Crystal record: Mo2IrCo (I4/mmm)

Mo2IrCo was derived from Mo2RhCo (I4/mmm) by replacing Rh by Ir.

Our DFT code relaxed the cell in r2SCAN, with our DFT code's soft PAW datasets, plane waves to 500 eV, Gaussian smearing of 0.1 eV. That geometry also served for RPA@r2SCAN (VASP). A copy was also relaxed with the hybrid HSE06 (our DFT code) and PBEsol (our DFT code).

Computing times, on virtual CPUs of a shared AMD EPYC server
Method | k-points | One run
r2SCAN (our DFT code) | 13×13×13 | 33 s on 1 CPU
r2SCAN (VASP) | 13×13×13 | not given
PBEsol (our DFT code) | 13×13×13 | 26 s on 1 CPU
r2SCAN+rVV10 (our DFT code) | 13×13×13 | 24 s on 1 CPU
HSE06 (our DFT code) | 12×12×12 | 36 s on 8 CPUs
RPA@r2SCAN (VASP) | n/a | not given
One run is the wall time to compute the 4-atom cell from scratch, at fixed geometry with those k-points, plus any analysis of its bands, orbitals and charges, which differs between methods. The RPA's time for a cell covers about twenty starts of its program, on the primitive cell and several k-meshes, which count as one run.

The properties listed below are for a state with no moment on Co. The RPA's numerical error is about 5 meV per atom in a crystal with a clear gap and 15 in one without, or at times three times that, so it doesn't resolve smaller differences. Its formation energies count from magnetic elements whose own energies can be 0.1 to 0.2 eV per atom off. HSE06 tends to make a metal's bands too wide and its moments too large, so a GGA is often nearer to measurement. The density of states is a broadened average over interpolated bands, and can be 20% or more from the value at the Fermi level itself.

{"space_group": "I4/mmm (No. 139)", "abc_angstrom": [3.79, 3.79, 7.672], "angles": [90, 90, 90], "sites": [["Co", "2a", 0, 0, 0], ["Mo", "4d", 0, 0.5, 0.25], ["Ir", "2b", 0, 0, 0.5]]}

At 0 K, PBEsol finds no imaginary vibration at the zone centre.

Property | Method and value
Formation energy (eV/atom) | r2SCAN gives −0.072, HSE06 gives 0.055, PBEsol gives −0.152, RPA@r2SCAN gives −0.099
Volume per atom (Å³) | r2SCAN gives 13.77, HSE06 gives 13.56, PBEsol gives 13.58
Bulk modulus (GPa) | PBEsol gives 310
Density of states within 0.4 eV of E_F (states/eV per atom) | r2SCAN gives 0.60, HSE06 gives 0.41, PBEsol gives 0.68
Shear modulus (GPa) | PBEsol gives 155
Debye temperature from elasticity (K) | PBEsol gives 470

It has no band gap in r2SCAN, and the states at the Fermi level are mainly Mo d and Co d. It has none in HSE06 either.